Orthorhombic La2CdSi2 from first principles

La2CdSi2 was built from La2InSi2 (Immm) by replacing In by Cd.

How was it computed?
r2SCAN: meta-GGA DFT (our DFT code), gave the structure
PBEsol: plane-wave DFT (our DFT code), relaxed for itself

Computing times, on virtual CPUs of a shared Intel Xeon server
Method | k-points | One run
r2SCAN (our DFT code) | 9×9×9 | 88 s on 1 CPU
PBEsol (our DFT code) | 9×9×9 | 82 s on 1 CPU
MS0 (VASP) | 9×9×9 | not given
r2SCAN+rVV10 (our DFT code) | 9×9×9 | 87 s on 1 CPU
HSE06 (our DFT code) | 7×7×7 | 71 s on 4 CPUs
One run is the wall time to compute the 5-atom cell from scratch, at fixed geometry with those k-points, plus any analysis of its bands, orbitals and charges, which differs between methods.

The plasma energy is the unscreened one, from the bands' slopes on the Fermi surface, which was sampled on a fine grid of its own, and not on the k-mesh. It is not the plasmon's energy, which is shifted by transitions between bands. Among metals that have been measured, Drude fits to optical data mostly come within 10% of such values for simple and noble metals. They are up to about 40% lower for transition metals and their compounds, and lower still for strongly correlated ones. The mean over directions is a root mean square. The resistivity is only the part that phonons cause in a perfect, ordered crystal, by the Boltzmann equation with harmonic phonons and no thermal expansion. In tests, half of 74 compounds measured 1.1 to 2 times r2SCAN's value, or 1.2 to 2.1 times PBEsol's, in part from their defects. A quarter measured more, carbides often several times as much, and a few about a third less than was computed. With a mean free path under about 3 nm a real metal's resistivity begins to saturate. That is left out, and may be why PBEsol puts titanium's and vanadium's about 25% high. The mean over directions is the inverse of the mean conductivity, and is near a polycrystal's value.

Where are the atoms?
data_La2CdSi2
_symmetry_space_group_name_H-M 'Immm'
_symmetry_Int_Tables_number 71
_cell_length_a 4.419
_cell_length_b 6.053
_cell_length_c 9.373
_cell_angle_alpha 90
_cell_angle_beta 90
_cell_angle_gamma 90
loop_
_atom_site_label
_atom_site_fract_x
_atom_site_fract_y
_atom_site_fract_z
Si1 0 0.3032 0
Cd1 0.5 0 0
La1 0 0 0.292

What does the calculation predict?
Method | Formation energy (eV/atom) | Volume per atom (Å³) | Resistivity from phonons at 300 K (mean over directions), in μΩ cm | Drude plasma energy (mean over directions), in eV
r2SCAN | −0.606 | 25.07 | n/a | 3.19
PBEsol | −0.587 | 23.85 | 85.8 | 3.31

It has no band gap in r2SCAN. It has none in HSE06 either.

What is known of its stability?
At 0 K, r2SCAN finds an imaginary vibration in a supercell of 320 atoms, which may only come from too few k-points, though PBEsol finds no imaginary vibration in a supercell of 320 atoms.